Relaxed structures: LiPtF6

In LiPtF6, one Pt atom in 4 was replaced by Co, Ge or Sb. All runs used one cell of 32 atoms, in which the atoms and the lattice relaxed.

LiPtF6 (R-3), relaxed in PBE (VASP):
{"group": "R-3", "cell": {"a": 5.179, "c": 13.676}, "sites": [["F", "18f", 0.013, 0.6291, 0.7478], ["Li", "3b", 0, 0, 0.5], ["Pt", "3a", 0, 0, 0]]}

LiPtF6 (R-3), relaxed in PBEsol (SIESTA):
{"group": "R-3", "cell": {"a": 4.944, "c": 13.592}, "sites": [["F", "18f", 0.0075, 0.6892, 0.081], ["Li", "3b", 0, 0, 0.5], ["Pt", "3a", 0, 0, 0]]}

Ge substituting for Pt in LiPtF6 (R-3), 1 in 4, relaxed in PBE (VASP):
{"group": "R-3", "cell": {"a": 10.293, "c": 13.601}, "sites": [["F", "18f", 0.007, 0.1881, 0.2537], ["F", "18f", 0.0118, 0.654, 0.9159], ["F", "18f", 0.0199, 0.8467, 0.4135], ["F", "18f", 0.0373, 0.1611, 0.9221], ["Ge", "3a", 0, 0, 0], ["Li", "3b", 0, 0, 0.5], ["Li", "9d", 0, 0.5, 0.5], ["Pt", "9e", 0, 0.5, 0]]}

Ge substituting for Pt in LiPtF6 (R-3), 1 in 4, relaxed in PBEsol (SIESTA):
{"group": "R-3", "cell": {"a": 9.861, "c": 13.501}, "sites": [["F", "18f", 0.0027, 0.3461, 0.0824], ["F", "18f", 0.0083, 0.8343, 0.4134], ["F", "18f", 0.0102, 0.1763, 0.2522], ["F", "18f", 0.0203, 0.1619, 0.9214], ["Ge", "3a", 0, 0, 0], ["Li", "3b", 0, 0, 0.5], ["Li", "9d", 0, 0.5, 0.5], ["Pt", "9e", 0, 0.5, 0]]}

Sb substituting for Pt in LiPtF6 (R-3), 1 in 4, relaxed in PBE (VASP):
{"group": "R-3", "cell": {"a": 10.446, "c": 13.733}, "sites": [["F", "18f", 0.0073, 0.1939, 0.2526], ["F", "18f", 0.0075, 0.6941, 0.2523], ["F", "18f", 0.0277, 0.8542, 0.414], ["F", "18f", 0.0278, 0.162, 0.9193], ["Li", "3b", 0, 0, 0.5], ["Li", "9d", 0, 0.5, 0.5], ["Pt", "9e", 0, 0.5, 0], ["Sb", "3a", 0, 0, 0]]}

Sb substituting for Pt in LiPtF6 (R-3), 1 in 4, relaxed in PBEsol (SIESTA):
{"group": "R-3", "cell": {"a": 9.958, "c": 13.723}, "sites": [["F", "18f", 0.0051, 0.6584, 0.9193], ["F", "18f", 0.0076, 0.1795, 0.2534], ["F", "18f", 0.0086, 0.1627, 0.9183], ["F", "18f", 0.0138, 0.8395, 0.4136], ["Li", "3b", 0, 0, 0.5], ["Li", "9d", 0, 0.5, 0.5], ["Pt", "9e", 0, 0.5, 0], ["Sb", "3a", 0, 0, 0]]}
